Crystal record: NaBaBi (P4/nmm)

NaBaBi was built from NaBaAs (P4/nmm) by replacing As by Bi.

Method
The geometry is from r2SCAN (VASP, 520 eV cutoff) under symmetry constraints. Values from PBEsol (VASP) follow a separate relaxation.

Computing times, on virtual CPUs of a shared Intel Xeon server
Method | k-points | One run
r2SCAN (VASP) | 5×5×3 | not given
PBEsol (VASP) | 5×5×3 | not given
SCAN (GPAW) | 5×5×3 | 3 min on 2 CPUs
B3PW91 (VASP) | 3×3×2 | not given
HSE06 (VASP) | 3×3×2 | not given
One run is the wall time to compute the 6-atom cell from scratch, at fixed geometry with those k-points, plus any analysis of its bands, orbitals and charges, which differs between methods.

Spin-orbit coupling is left out of the properties listed below, though the crystal holds Bi. For the thermal conductivity, force constants were fitted to randomly displaced supercells, with k-meshes of their own, for the phonons' Boltzmann equation with three-phonon, four-phonon and isotope scattering. The crystal is perfect, ordered and at its 0 K volume, and conduction and scattering by electrons are left out. With r2SCAN or PBEsol, half of about 90 measured crystals came within a fifth and nine in ten within a factor of 2, not counting the softest and most anharmonic, for which no value is given. Where no program gave Born charges under r2SCAN, PBEsol's were used, which in eleven tests changed a value by up to 4%. A learned potential lacks long-range dipole forces, and is typically 10 to 25% from DFT.

Structure
The crystal is tetragonal (P4/nmm). Its primitive cell in extended XYZ format, in Å:
6
Lattice="5.1195 0 0 0 5.1195 0 0 0 8.5094" pbc="T T T"
Na 0 0 0
Na 2.56 2.56 0
Bi 2.56 0 6.456
Bi 0 2.56 2.054
Ba 2.56 0 2.861
Ba 0 2.56 5.648

Stability
At 0 K, PBEsol finds no imaginary vibration at the zone centre.

Properties
Property | Method and value
Band gap (eV) | r2SCAN gives 0.76, PBEsol gives 0.27
Formation energy (eV/atom) | r2SCAN gives −0.951, PBEsol gives −0.769
Volume per atom (Å³) | r2SCAN gives 37.17, PBEsol gives 36.07
Mean lattice thermal conductivity at 300 K (W/(m K)) | r2SCAN gives 2.44, PBEsol gives 2.25

In r2SCAN the gap is indirect; the valence edge is mainly Bi p. The hybrid B3PW91 in the program VASP disagrees on the band gap, giving 1.25 eV. All-electron PBEsol+SOC in the program FLEUR disagrees on the band gap, giving 0.00 eV.

Experiment
A sample of this composition has been made, with a cell that fits P-62m (quoted by Hirt et al., 2004).